IrCu2Ti (F-43m)

This crystal was derived from AgCu2Al (F-43m; itself made from Cu3Al by substitution) by replacing Al by Ti, then replacing Ag by Ir.

How was it computed?
We optimised the atoms and lattice with plane-wave PBE in GPAW, keeping the symmetry. For comparison we relaxed it with the machine-learned potential SevenNet-0 and PBEsol (VASP).

Computing times, on virtual CPUs of a shared server
Method | k-points | One run
PBE (GPAW) | 10×10×10 | 38 s on 2 CPUs
PBEsol (VASP) | 10×10×10 | not given
SevenNet-0 | n/a | under 1 s on 1 CPU
One run is the wall time to compute the 4-atom cell from scratch, at fixed geometry with those k-points, plus any analysis of its bands, orbitals and charges, which differs between methods.

A machine-learned potential finds that this structure, once disturbed, distorts and gains at least 84 meV per atom. The density of states is a broadened average over interpolated bands, and can be 20% or more from the value at the Fermi level itself. The Fermi velocity is from interpolated bands, which at times puts it 10 to 20% too low.

Where are the atoms?
The crystal is cubic (F-43m). Its primitive cell in JSON:
{"lattice_angstrom": [[0.0, 3.0223, 3.0223], [3.0223, 0.0, 3.0223], [3.0223, 3.0223, 0.0]], "species": ["Ti", "Cu", "Cu", "Ir"], "fractional": [[0.0, 0.0, 0.0], [0.5, 0.5, 0.5], [0.25, 0.25, 0.25], [0.75, 0.75, 0.75]]}

What does the calculation predict?
Property | Method and value
Formation energy (eV/atom) | PBE gives −0.255, SevenNet-0 gives −0.354, PBEsol gives −0.261
Volume per atom (Å³) | PBE gives 13.80, SevenNet-0 gives 13.56, PBEsol gives 13.23
Density of states at E_F (states/eV per atom) | PBE gives 0.67, PBEsol gives 0.64
Mean Fermi velocity (10⁵ m/s) | PBE gives 3.8, PBEsol gives 3.9

It has no band gap in PBE.

What is known of its stability?
At 0 K, SevenNet-0 finds almost no stiffness against one strain.